Relaxed structures: Eu

Films of Eu were cut with (0001), (10-10), (11-20) or (10-11) faces. Each has the bulk's composition, and bare surfaces. The in-plane lattice was held at the bulk's, and all atoms relaxed.

The (0001) surface of Eu (P63/mmc), 12.2 Å film, spin-polarized, relaxed in PBEsol:
4
Lattice="3.7966 0 0 -1.8983 3.288 0 0 0 22.1478" pbc="T T F"
Eu 1.898 1.096 6.536
Eu 0 2.192 9.544
Eu 1.898 1.096 12.604
Eu 0 2.192 15.611

The (10-10) surface of Eu (P63/mmc), 9.9 Å film, spin-polarized, relaxed in PBEsol:
6
Lattice="3.7966 0 0 0 6.0985 0 0 0 20.6721" pbc="T T F"
Eu 1.898 4.574 6.448
Eu 0 1.525 7.665
Eu 0 4.574 9.73
Eu 1.898 1.525 10.942
Eu 1.898 4.574 13.007
Eu 0 1.525 14.224

The (11-20) surface of Eu (P63/mmc), 11.4 Å film, spin-polarized, relaxed in PBEsol:
12
Lattice="6.0985 0 0 0 6.5759 0 0 0 22.4917" pbc="T T F"
Eu 4.574 1.374 6.359
Eu 1.525 5.201 6.359
Eu 1.525 2.087 8.446
Eu 4.574 4.489 8.446
Eu 4.574 1.148 10.261
Eu 1.525 5.428 10.261
Eu 1.525 2.14 12.231
Eu 4.574 4.436 12.231
Eu 4.574 1.201 14.045
Eu 1.525 5.375 14.045
Eu 1.525 1.913 16.132
Eu 4.574 4.662 16.132

The (10-11) surface of Eu (P63/mmc), 11.6 Å film, spin-polarized, relaxed in PBEsol:
8
Lattice="3.7966 0 0 -1.8983 6.9284 0 0 0 22.1649" pbc="T T F"
Eu 0 2.392 6.559
Eu 0 6.098 7.043
Eu 1.898 3.953 9.391
Eu 0 0.759 9.877
Eu 0 5.483 12.288
Eu 1.898 2.288 12.774
Eu 0 0.144 15.122
Eu 0 3.85 15.606
